Relaxed structures: CaCu2O3

In CaCu2O3, every Ca atom was replaced by Mg, Zn, Cd or Pb. Each began in the structure of CaCu2O3, and the atoms and the lattice relaxed within its symmetry.

MgCu2O3 (Cmmm), unstable to distortion according to a learned potential, relaxed in r2SCAN:
{"group": "Cmmm", "cell": {"a": 3.882, "b": 10.889, "c": 2.922}, "sites": [["Cu", "4j", 0, 0.3311, 0.5], ["Mg", "2a", 0, 0, 0], ["O", "2c", 0, 0.5, 0.5], ["O", "4j", 0, 0.1533, 0.5]]}

ZnCu2O3 (Cmmm), unstable to distortion according to a learned potential, relaxed in PBEsol:
{"group": "Cmmm", "cell": {"a": 3.898, "b": 10.856, "c": 2.905}, "sites": [["Cu", "4j", 0, 0.3315, 0.5], ["O", "2c", 0, 0.5, 0.5], ["O", "4j", 0, 0.154, 0.5], ["Zn", "2a", 0, 0, 0]]}

PbCu2O3 (Cmmm), unstable to distortion according to a learned potential, relaxed in PBEsol:
{"group": "Cmmm", "cell": {"a": 3.889, "b": 11.583, "c": 3.593}, "sites": [["Cu", "4j", 0, 0.3366, 0.5], ["O", "2c", 0, 0.5, 0.5], ["O", "4j", 0, 0.1736, 0.5], ["Pb", "2a", 0, 0, 0]]}

PbCu2O3 (Cmmm), held on the lattice of CaCu2O3, relaxed in r2SCAN:
{"group": "Cmmm", "cell": {"a": 3.879, "b": 11.346, "c": 3.227}, "sites": [["Cu", "4j", 0, 0.3355, 0.5], ["O", "2c", 0, 0.5, 0.5], ["O", "4j", 0, 0.1728, 0.5], ["Pb", "2a", 0, 0, 0]]}

PbCu2O3 (Cmmm), held on the lattice of CaCu2O3, relaxed in PBEsol:
{"group": "Cmmm", "cell": {"a": 3.868, "b": 11.299, "c": 3.216}, "sites": [["Cu", "4j", 0, 0.3354, 0.5], ["O", "2c", 0, 0.5, 0.5], ["O", "4j", 0, 0.1722, 0.5], ["Pb", "2a", 0, 0, 0]]}
